Relaxed structures: ZrTiN2

One point defect at a time was put into ZrTiN2: Ti vacancy; Zr vacancy; O interstitial. The perfect cell has 36 atoms. Its lattice was held, and the atoms relaxed.

A neutral Zr vacancy in ZrTiN2 (P-6m2), 36-atom cell, relaxed in PBEsol (VASP):
{"group": "R3m", "cell": {"a": 9.144, "c": 15.766}, "sites": [["N", "9b", 0.2188, 0.4377, 0.3819], ["N", "9b", 0.219, 0.4381, 0.5629], ["N", "9b", 0.2206, 0.4412, 0.7195], ["N", "9b", 0.2211, 0.4423, 0.8924], ["N", "9b", 0.2212, 0.4424, 0.2253], ["N", "9b", 0.2217, 0.4433, 0.0511], ["Ti", "9b", 0.1087, 0.2174, 0.6412], ["Ti", "9b", 0.109, 0.2179, 0.9707], ["Ti", "9b", 0.1102, 0.2204, 0.3047], ["Zr", "3a", 0, 0, 0.1381], ["Zr", "3a", 0, 0, 0.4723], ["Zr", "18c", 0.0087, 0.3385, 0.4726]]}

A neutral O interstitial in ZrTiN2 (P-6m2), 36-atom cell, relaxed in PBEsol (VASP):
{"group": "R3m", "cell": {"a": 9.144, "c": 15.766}, "sites": [["N", "9b", 0.2061, 0.4122, 0.7158], ["N", "9b", 0.217, 0.1085, 0.2178], ["N", "9b", 0.2197, 0.4394, 0.5525], ["N", "9b", 0.2207, 0.1103, 0.5529], ["N", "9b", 0.2221, 0.4441, 0.3779], ["N", "9b", 0.2221, 0.1111, 0.3772], ["O", "3a", 0, 0, 0.9921], ["Ti", "9b", 0.1014, 0.5507, 0.6318], ["Ti", "9b", 0.1096, 0.2191, 0.6324], ["Ti", "9b", 0.1104, 0.2208, 0.298], ["Zr", "3a", 0, 0, 0.1268], ["Zr", "3a", 0, 0, 0.4646], ["Zr", "3a", 0, 0, 0.7981], ["Zr", "18c", 0.0008, 0.3358, 0.1332]]}
